Relaxed structures: CuO

In CuO, every O atom was replaced by S or Se. Each began in the structure of CuO, and the atoms and the lattice relaxed within its symmetry.

CuS (P42/mmc), unstable to distortion according to a learned potential, relaxed in PBE (Quantum ESPRESSO):
{"group": "P4_2/mmc", "cell": {"a": 3.488, "c": 6.011}, "sites": [["Cu", "2c", 0, 0.5, 0], ["S", "2f", 0.5, 0.5, 0.25]]}

CuSe (P42/mmc), unstable to distortion according to a learned potential, relaxed in PBE (Quantum ESPRESSO):
{"group": "P4_2/mmc", "cell": {"a": 3.698, "c": 6.316}, "sites": [["Cu", "2c", 0, 0.5, 0], ["Se", "2f", 0.5, 0.5, 0.25]]}
